Crystal record: RbLaAl2Ge2 (Pmm2)

This crystal was derived from CsLaAl2Ge2 (Pmm2; itself made from BaAlSi by substitution) by replacing Cs by Rb.

We optimised the atoms and lattice with plane-wave PBE in VASP, keeping the symmetry. We then ran r2SCAN (VASP) on the result. For comparison we relaxed it with the machine-learned potential PET-MAD-S 1.6.

Computing times, on virtual CPUs of a shared server
Method | k-points | One run
PBE (VASP) | 9×8×5 | 3.3 min on 2 CPUs
r2SCAN (VASP) | 9×8×5 | 24 min on 4 CPUs
PET-MAD-S 1.6 | n/a | under 1 s on 1 CPU
One run is the wall time to compute the 6-atom cell from scratch, at fixed geometry with those k-points, plus any analysis of its bands, orbitals and charges, which differs between methods.

A machine-learned potential finds that this structure, once disturbed, distorts and gains at least 17 meV per atom. The density of states is a broadened average over interpolated bands, and can be 20% or more from the value at the Fermi level itself.

The crystal is orthorhombic, Pmm2 (No. 25), with a = 4.343 Å, b = 4.851 Å, c = 7.566 Å. Its sites are Al 1b (0, 1/2, 0.337), 1d (1/2, 1/2, 0.830); Ge 1d (1/2, 1/2, 0.179), 1b (0, 1/2, 0.660); Rb 1a (0, 0, 0.002); La 1c (1/2, 0, 0.492).

Property | Method and value
Formation energy (eV/atom) | PBE gives −0.267, PET-MAD-S 1.6 gives −0.361
Volume per atom (Å³) | PBE gives 26.56, PET-MAD-S 1.6 gives 26.02
Bulk modulus (GPa) | PET-MAD-S 1.6 gives 53
Density of states at E_F (states/eV per atom) | PBE gives 0.48, r2SCAN gives 0.41

It has no band gap in PBE.

At 0 K, PET-MAD-S 1.6 finds it unstable, with imaginary vibration in a supercell of 24 atoms (down to 54i cm⁻¹).